Relaxed structures: La12InSn3

One point defect at a time was put into La12InSn3: Sn vacancy (site 2 of 2); O interstitial. The perfect cell has 32 atoms. Its lattice was held, and the atoms relaxed.

A neutral Sn vacancy (site 2 of 2) in La12InSn3 (P4/mmm), 32-atom cell, relaxed in r2SCAN:
{"group": "I4mm", "cell": {"a": 7.145, "c": 40.423}, "sites": [["In", "2a", 0, 0, 0.0001], ["In", "2a", 0, 0, 0.501], ["La", "4b", 0, 0.5, 0.0023], ["La", "4b", 0, 0.5, 0.1222], ["La", "4b", 0, 0.5, 0.2502], ["La", "4b", 0, 0.5, 0.3741], ["La", "8c", 0.2431, 0.2431, 0.6885], ["La", "8c", 0.2442, 0.2442, 0.5629], ["La", "8c", 0.2491, 0.2491, 0.4369], ["La", "8c", 0.25, 0.25, 0.3124], ["Sn", "2a", 0, 0, 0.2487], ["Sn", "2a", 0, 0, 0.3751], ["Sn", "2a", 0, 0, 0.6256], ["Sn", "2a", 0, 0, 0.7491], ["Sn", "2a", 0, 0, 0.8749]]}

A neutral Sn vacancy (site 2 of 2) in La12InSn3 (P4/mmm), 32-atom cell, relaxed in PBEsol:
{"group": "I4mm", "cell": {"a": 6.998, "c": 39.682}, "sites": [["In", "2a", 0, 0, 0], ["In", "2a", 0, 0, 0.5013], ["La", "4b", 0, 0.5, 0.0019], ["La", "4b", 0, 0.5, 0.1228], ["La", "4b", 0, 0.5, 0.2496], ["La", "4b", 0, 0.5, 0.3747], ["La", "8c", 0.2455, 0.2455, 0.688], ["La", "8c", 0.2456, 0.2456, 0.5632], ["La", "8c", 0.2489, 0.2489, 0.437], ["La", "8c", 0.2498, 0.2498, 0.8123], ["Sn", "2a", 0, 0, 0.2493], ["Sn", "2a", 0, 0, 0.3749], ["Sn", "2a", 0, 0, 0.6256], ["Sn", "2a", 0, 0, 0.7489], ["Sn", "2a", 0, 0, 0.8749]]}

A neutral O interstitial in La12InSn3 (P4/mmm), 32-atom cell, relaxed in r2SCAN:
{"group": "I4mm", "cell": {"a": 7.145, "c": 40.423}, "sites": [["In", "2a", 0, 0, 0.5006], ["In", "2a", 0, 0, 0.9951], ["La", "4b", 0, 0.5, 0.1274], ["La", "4b", 0, 0.5, 0.2522], ["La", "4b", 0, 0.5, 0.3753], ["La", "4b", 0, 0.5, 0.4945], ["La", "8c", 0.2392, 0.2392, 0.0619], ["La", "8c", 0.2484, 0.2484, 0.4359], ["La", "8c", 0.2496, 0.2496, 0.8132], ["La", "8c", 0.2498, 0.2498, 0.6901], ["O", "2a", 0, 0, 0.054], ["Sn", "2a", 0, 0, 0.1318], ["Sn", "2a", 0, 0, 0.2517], ["Sn", "2a", 0, 0, 0.3745], ["Sn", "2a", 0, 0, 0.6245], ["Sn", "2a", 0, 0, 0.7516], ["Sn", "2a", 0, 0, 0.8752]]}

A neutral O interstitial in La12InSn3 (P4/mmm), 32-atom cell, relaxed in PBEsol:
{"group": "I4mm", "cell": {"a": 6.998, "c": 39.682}, "sites": [["In", "2a", 0, 0, 0.5009], ["In", "2a", 0, 0, 0.9952], ["La", "4b", 0, 0.5, 0.1271], ["La", "4b", 0, 0.5, 0.2517], ["La", "4b", 0, 0.5, 0.3754], ["La", "4b", 0, 0.5, 0.4951], ["La", "8c", 0.242, 0.242, 0.0622], ["La", "8c", 0.2475, 0.2475, 0.436], ["La", "8c", 0.2482, 0.2482, 0.6898], ["La", "8c", 0.2496, 0.2496, 0.8131], ["O", "2a", 0, 0, 0.0547], ["Sn", "2a", 0, 0, 0.1312], ["Sn", "2a", 0, 0, 0.2513], ["Sn", "2a", 0, 0, 0.3745], ["Sn", "2a", 0, 0, 0.6244], ["Sn", "2a", 0, 0, 0.7516], ["Sn", "2a", 0, 0, 0.8753]]}
